Computed properties of Mn2CrSnS6 (R3)

This crystal was derived from Mn2CrGeS6 (R3) by replacing Ge by Sn.

Method
Our DFT code relaxed the cell in r2SCAN, with our DFT code's soft PAW datasets, plane waves to 500 eV, Gaussian smearing of 0.1 eV. That geometry also served for the hybrid HSE06 (our DFT code). A copy was also relaxed with PBEsol (our DFT code).

Computing times, on virtual CPUs of a shared AMD EPYC server
Method | k-points | One run
r2SCAN (our DFT code) | 6×6×6 | 3.2 min on 1 CPU
r2SCAN (VASP) | 6×6×6 | not given
PBEsol (our DFT code) | 6×6×6 | 1.8 min on 1 CPU
r2SCAN+rVV10 (our DFT code) | 6×6×6 | 1.9 min on 2 CPUs
HISS (our DFT code) | 4×4×4 | 2.8 min on 4 CPUs
HSE06 (our DFT code) | 6×6×6 | 5.7 min on 12 CPUs
PBEsol+DMFT (w2dynamics) | 8×8×8 | not given
One run is the wall time to compute the 10-atom cell from scratch, at fixed geometry with those k-points, plus any analysis of its bands, orbitals and charges, which differs between methods. DMFT's k-points and times are for primitive cells, which can have fewer atoms, and one run covers its bands and all the iterations of its loop.

r2SCAN tends to overstate a metal's moments. The formation energy's elemental references include antiferromagnetic fcc Mn and the S8 molecule. HSE06 tends to make a metal's bands too wide and its moments too large, so a GGA is often nearer to measurement. The density of states is a broadened average over interpolated bands, and can be 20% or more from the value at the Fermi level itself. Bulk Mn2CrSnS6 was computed with parallel spins. At its relaxed geometry under PBEsol, the lower of two antiparallel starts ends about 40 meV per magnetic atom higher, and no other order was tried. That test may not hold for r2SCAN, which finds much larger moments. A review of the runs doubts the density of states from r2SCAN (our DFT code) and r2SCAN+rVV10 (our DFT code), as the average over energy may be far from the value at the Fermi level itself, and can even change the other way.

Structure
data_Mn2CrSnS6
_symmetry_space_group_name_H-M 'R3'
_symmetry_Int_Tables_number 146
_cell_length_a 6.268
_cell_length_b 6.268
_cell_length_c 16.918
_cell_angle_alpha 90
_cell_angle_beta 90
_cell_angle_gamma 120
loop_
_atom_site_label
_atom_site_fract_x
_atom_site_fract_y
_atom_site_fract_z
S1 0.3169 0.3124 0.0908
S2 0.0274 0.376 0.2611
Cr1 0 0 0.6891
Mn1 0 0 0.0004
Mn2 0 0 0.4937
Sn1 0 0 0.1956

Stability
At 0 K, the machine-learned potential SevenNet-0 finds no imaginary vibration in a supercell of 80 atoms.

Properties
Formation energy (eV/atom): r2SCAN gives −0.817, PBEsol gives −0.550
Spin moment per atom (μB): r2SCAN gives 1.20, HSE06 gives 1.20, PBEsol gives 0.96
Volume per atom (Å³): r2SCAN gives 19.19, PBEsol gives 17.71
Density of states at E_F (states/eV per atom): r2SCAN gives 0.30, HSE06 gives 0.20, PBEsol gives 0.50

It has no band gap in r2SCAN, and the states at the Fermi level are mainly S p and Mn d. It has none in HSE06 either. Dynamical mean-field theory (PBEsol+DMFT in w2dynamics; U = 4.5 eV and J = 0.7 eV on Cr d; U = 6 eV and J = 0.76 eV on Mn d; a static U of 3 eV on S p) describes the paramagnet at 600 K. Such results depend on U and J, and some true Mott insulators stay metals. The paramagnet is a bad metal, in which d electrons of Cr and Mn scatter too strongly to form quasiparticles, so it has no mass enhancement. It has unscreened d moments of up to 4.1 μB.